Relaxed structures: TiO2

One point defect at a time was put into strained TiO2: O vacancy; Ti vacancy. The perfect cell has 48 atoms. Its lattice was held, and the atoms relaxed.

A neutral O vacancy in TiO2 (P42/mnm), under -1% of biaxial strain in the (001) plane, 48-atom cell, spin-polarized, relaxed in PBEsol:
{"group": "Fmm2", "cell": {"a": 11.83, "b": 12.865, "c": 12.865}, "sites": [["O", "4a", 0, 0, 0.268], ["O", "4a", 0, 0, 0.468], ["O", "4a", 0, 0, 0.9635], ["O", "8b", 0.25, 0.25, 0.0254], ["O", "8b", 0.25, 0.25, 0.222], ["O", "8c", 0, 0.2464, 0.222], ["O", "8c", 0, 0.2488, 0.5254], ["O", "8d", 0.2354, 0, 0.4798], ["O", "8d", 0.2448, 0, 0.7812], ["O", "16e", 0.1198, 0.0971, 0.6331], ["O", "16e", 0.1244, 0.1481, 0.8731], ["O", "16e", 0.1245, 0.1525, 0.3724], ["O", "16e", 0.1267, 0.0974, 0.1214], ["Ti", "4a", 0, 0, 0.1176], ["Ti", "4a", 0, 0, 0.6065], ["Ti", "8b", 0.25, 0.25, 0.3738], ["Ti", "8c", 0, 0.2484, 0.8736], ["Ti", "8d", 0.1207, 0, 0.3656], ["Ti", "8d", 0.1437, 0, 0.8974], ["Ti", "8d", 0.2482, 0, 0.6345], ["Ti", "16e", 0.1248, 0.2499, 0.1245]]}

A neutral Ti vacancy in TiO2 (P42/mnm), under -1% of biaxial strain in the (001) plane, 48-atom cell, spin-polarized, relaxed in PBEsol:
47
Lattice="-4.5483 -4.5483 5.9152 4.5483 -4.5483 -5.9152 4.5483 -4.5483 5.9152" pbc="T T T"
Ti 4.481 -4.608 -4.442
Ti 6.759 -6.818 -2.944
Ti 2.271 -2.33 -2.944
O 1.395 -7.694 -1.474
O 5.923 -7.711 -1.458
O 3.187 -5.902 -1.478
O 1.378 -3.166 -1.458
O 3.634 -8.205 0.008
O 8.189 -8.197 0.011
Ti 2.327 -6.762 -0.007
O 0.884 -5.455 0.008
O 0.892 -0.9 0.011
Ti 4.619 -9.177 1.439
O 1.367 -7.722 1.444
O 3.164 -5.925 1.445
Ti -0.088 -4.471 1.439
O 5.927 -7.715 1.481
O 1.374 -3.162 1.481
O 0.901 -9.994 2.967
O 5.446 -9.983 2.977
O -0.905 -8.189 2.968
O 3.641 -8.198 2.958
Ti 2.187 -6.902 2.955
O 5.41 -5.482 3.002
O 0.891 -5.448 2.958
O 3.608 -3.68 3.002
O -0.894 -3.644 2.976
O 3.307 -5.782 4.099
O 1.335 -7.754 4.324
O 3.153 -10.491 4.437
O -1.402 -5.936 4.437
Ti 0.055 -9.034 4.464
Ti 4.464 -9.035 4.479
Ti 0.054 -4.625 4.479
Ti 2.273 -11.353 5.928
O 0.902 -9.986 5.921
O -0.896 -8.188 5.921
O 3.679 -8.234 5.918
Ti -2.263 -6.817 5.928
O 0.855 -5.41 5.918
O 3.129 -10.47 7.424
Ti 0.001 -9.088 7.388
O -1.38 -5.96 7.424
O 3.217 -5.872 7.495
O 1.265 -7.824 7.634
Ti 2.302 -6.788 8.773
Ti 0.101 -8.989 10.417
